Relaxed structures: Cu2HgSnS4

In Cu2HgSnS4, every Hg atom was replaced by Mn, Zn or Cd. Each began in the structure of Cu2HgSnS4, and the atoms and the lattice relaxed within its symmetry.

Cu2HgSnS4 (Aem2), relaxed in PBEsol (GPAW):
{"group": "Aem2", "cell": {"a": 7.852, "b": 7.859, "c": 10.965}, "sites": [["Cu", "4b", 0.5, 0, 0.0076], ["Cu", "4c", 0.2547, 0.25, 0.2473], ["Hg", "4c", 0.2988, 0.25, 0.7558], ["S", "4c", 0.01, 0.25, 0.1341], ["S", "4c", 0.468, 0.25, 0.1099], ["S", "8d", 0.2686, 0.0246, 0.3777], ["Sn", "4a", 0, 0, 0.4899]]}

Cu2MnSnS4 (Aem2), spin-polarized, relaxed in PBEsol (GPAW):
{"group": "Aem2", "cell": {"a": 7.658, "b": 7.67, "c": 10.746}, "sites": [["Cu", "4b", 0.5, 0, 0.0097], ["Cu", "4c", 0.2644, 0.25, 0.2508], ["Mn", "4c", 0.2729, 0.25, 0.7491], ["S", "4c", 0.0003, 0.25, 0.6475], ["S", "4c", 0.4941, 0.25, 0.1202], ["S", "8d", 0.2782, 0.0026, 0.3672], ["Sn", "4a", 0, 0, 0.4882]]}

Cu2ZnSnS4 (Aem2), relaxed in r2SCAN (VASP):
{"group": "Aem2", "cell": {"a": 7.683, "b": 7.746, "c": 10.783}, "sites": [["Cu", "4b", 0.5, 0, 0.0092], ["Cu", "4c", 0.2625, 0.25, 0.2506], ["S", "4c", 0.0003, 0.25, 0.6385], ["S", "4c", 0.4915, 0.25, 0.1204], ["S", "8d", 0.2677, 0.0047, 0.3703], ["Sn", "4a", 0, 0, 0.4893], ["Zn", "4c", 0.283, 0.25, 0.7514]]}

Cu2ZnSnS4 (Aem2), relaxed in PBEsol (GPAW):
{"group": "Aem2", "cell": {"a": 7.654, "b": 7.674, "c": 10.73}, "sites": [["Cu", "4b", 0.5, 0, 0.0087], ["Cu", "4c", 0.2591, 0.25, 0.2503], ["S", "4c", 0.0007, 0.25, 0.6415], ["S", "4c", 0.49, 0.25, 0.1208], ["S", "8d", 0.2714, 0.005, 0.37], ["Sn", "4a", 0, 0, 0.4885], ["Zn", "4c", 0.2808, 0.25, 0.7502]]}

Cu2CdSnS4 (Aem2), relaxed in r2SCAN (VASP):
{"group": "Aem2", "cell": {"a": 7.854, "b": 7.929, "c": 10.998}, "sites": [["Cd", "4c", 0.2921, 0.25, 0.7528], ["Cu", "4b", 0.5, 0, 0.0096], ["Cu", "4c", 0.2573, 0.25, 0.2493], ["S", "4c", 0.0076, 0.25, 0.1328], ["S", "4c", 0.4693, 0.25, 0.1113], ["S", "8d", 0.2651, 0.021, 0.3771], ["Sn", "4a", 0, 0, 0.4902]]}

Cu2CdSnS4 (Aem2), relaxed in PBEsol (GPAW):
{"group": "Aem2", "cell": {"a": 7.815, "b": 7.848, "c": 10.922}, "sites": [["Cd", "4c", 0.2868, 0.25, 0.7512], ["Cu", "4b", 0.5, 0, 0.009], ["Cu", "4c", 0.257, 0.25, 0.2497], ["S", "4c", 0.0094, 0.25, 0.1356], ["S", "4c", 0.4713, 0.25, 0.1124], ["S", "8d", 0.2697, 0.0203, 0.3765], ["Sn", "4a", 0, 0, 0.4891]]}

Cu2MnSnS4 (Aem2), held on the lattice of Cu2HgSnS4, spin-polarized, relaxed in r2SCAN (VASP):
{"group": "Aem2", "cell": {"a": 7.901, "b": 7.902, "c": 11.05}, "sites": [["Cu", "4b", 0.5, 0, 0.0099], ["Cu", "4c", 0.2681, 0.25, 0.251], ["Mn", "4c", 0.2806, 0.25, 0.7507], ["S", "4c", 0.0037, 0.25, 0.1349], ["S", "4c", 0.4884, 0.25, 0.1194], ["S", "8d", 0.2652, 0.0092, 0.3725], ["Sn", "4a", 0, 0, 0.4891]]}

Cu2MnSnS4 (Aem2), held on the lattice of Cu2HgSnS4, spin-polarized, relaxed in PBEsol (GPAW):
{"group": "Aem2", "cell": {"a": 7.853, "b": 7.859, "c": 10.965}, "sites": [["Cu", "4b", 0.5, 0, 0.0086], ["Cu", "4c", 0.2672, 0.25, 0.2512], ["Mn", "4c", 0.2747, 0.25, 0.7494], ["S", "4c", 0.0013, 0.25, 0.1448], ["S", "4c", 0.4942, 0.25, 0.1206], ["S", "8d", 0.2753, 0.0036, 0.3682], ["Sn", "4a", 0, 0, 0.489]]}
